Relaxed structures: TiSiC2

Films of TiSiC2 with (10-10) faces were cut to different thicknesses. Each has the bulk's composition, and bare surfaces. Indices refer to the conventional cell of the ordered crystal (P63mc). The in-plane lattice was held at the bulk's, and all atoms relaxed.

The (10-10) surface of TiSiC2 (P63mc), 5.5 Å film, relaxed in PBE (VASP):
16
Lattice="3.195 0 0 0 10.7223 0 0 0 17.6143" pbc="T T F"
Ti 0 9.799 6.27
C 1.597 0.141 6.659
Si 1.597 1.854 7.242
C 0 8.259 7.432
C 0 2.642 7.691
Si 1.597 7.387 8.004
C 1.597 5.577 8.113
Ti 0 4.57 8.683
Ti 1.597 9.931 8.932
C 0 0.216 9.501
Si 0 2.026 9.61
C 1.597 8.003 9.923
C 1.597 2.898 10.182
Si 0 7.215 10.372
C 0 5.502 10.956
Ti 1.597 4.438 11.345

The (10-10) surface of TiSiC2 (P63mc), 8.3 Å film, relaxed in PBE (VASP):
24
Lattice="3.195 0 0 0 10.7223 0 0 0 20.3828" pbc="T T F"
Ti 0 9.822 6.246
C 1.597 0.158 6.748
Si 1.597 1.847 7.398
C 0 8.305 7.401
C 0 2.6 7.916
C 1.597 5.591 7.968
Si 1.597 7.398 8.011
Ti 0 4.676 8.671
Ti 1.597 9.877 8.902
C 0 0.097 9.686
Si 0 1.95 9.755
C 1.597 8.025 9.873
C 1.597 2.663 10.509
Si 0 7.311 10.628
C 0 5.458 10.697
Ti 1.597 4.515 11.481
Ti 0 10.037 11.712
C 1.597 0.23 12.415
Si 1.597 2.037 12.372
C 0 7.961 12.467
C 0 2.944 12.981
Si 1.597 7.209 12.985
C 1.597 5.519 13.635
Ti 0 4.461 14.137

The (10-10) surface of TiSiC2 (P63mc), 11.1 Å film, relaxed in PBE (VASP):
32
Lattice="3.195 0 0 0 10.7223 0 0 0 23.1514" pbc="T T F"
Ti 0 9.967 6.265
C 1.597 0.267 6.84
C 0 8.391 7.327
Si 1.597 1.905 7.588
C 1.597 5.651 7.712
Si 1.597 7.447 7.881
C 0 2.632 8.155
Ti 0 4.781 8.459
Ti 1.597 9.856 8.932
C 0 0.056 9.782
C 1.597 7.953 9.776
Si 0 1.933 9.991
C 0 5.347 10.495
Si 0 7.233 10.553
C 1.597 2.504 10.821
Ti 1.597 4.536 11.423
Ti 0 9.897 11.728
C 0 7.865 12.33
Si 1.597 1.872 12.598
C 1.597 10.708 12.656
Si 1.597 7.294 13.16
C 0 2.592 13.375
C 1.597 5.417 13.37
Ti 0 4.495 14.219
Ti 1.597 10.142 14.692
C 1.597 7.994 14.996
Si 0 2.086 15.27
C 0 0.29 15.439
Si 0 7.266 15.563
C 1.597 3.03 15.825
C 0 5.628 16.312
Ti 1.597 4.606 16.886

The (10-10) surface of TiSiC2 (P63mc), 13.8 Å film, relaxed in PBE (VASP):
40
Lattice="3.195 0 0 0 10.7223 0 0 0 25.92" pbc="T T F"
Ti 0 10.044 6.285
C 1.597 0.339 6.865
C 0 8.47 7.352
Si 1.597 1.947 7.67
C 1.597 5.723 7.65
Si 1.597 7.511 7.887
C 0 2.68 8.24
Ti 0 4.841 8.384
Ti 1.597 9.903 8.943
C 0 0.1 9.797
C 1.597 7.996 9.797
Si 0 1.967 10.078
C 0 5.366 10.401
Si 0 7.238 10.555
C 1.597 2.515 10.942
Ti 1.597 4.569 11.328
Ti 0 9.826 11.704
C 0 7.786 12.353
C 1.597 10.641 12.636
Si 1.597 1.835 12.716
Si 1.597 7.196 13.204
C 1.597 5.28 13.284
C 0 2.424 13.567
Ti 0 4.465 14.216
Ti 1.597 9.93 14.592
C 1.597 7.876 14.978
Si 0 1.877 15.365
C 0 0.004 15.519
Si 0 7.328 15.842
C 1.597 2.635 16.123
C 0 5.461 16.123
Ti 1.597 4.542 16.977
Ti 0 10.202 17.536
C 0 8.041 17.68
Si 1.597 2.15 18.033
Si 1.597 7.309 18.25
C 1.597 0.361 18.27
C 0 3.109 18.568
C 1.597 5.701 19.055
Ti 0 4.682 19.635
